Relaxed structures: InAlPAs

In InAlPAs, every In atom was replaced by Sc, Sb or Tl. Each began in the structure of InAlPAs, and the atoms and the lattice relaxed within its symmetry.

ScAlPAs (Pmn21), held on the lattice of InAlPAs, relaxed in PBEsol (GPAW):
{"group": "Pmn2_1", "cell": {"a": 4.063, "b": 7.083, "c": 6.648}, "sites": [["Al", "2a", 0, 0.0647, 0.9917], ["As", "2a", 0, 0.3905, 0.1164], ["P", "2a", 0, 0.0661, 0.6305], ["Sc", "2a", 0, 0.4089, 0.5114]]}
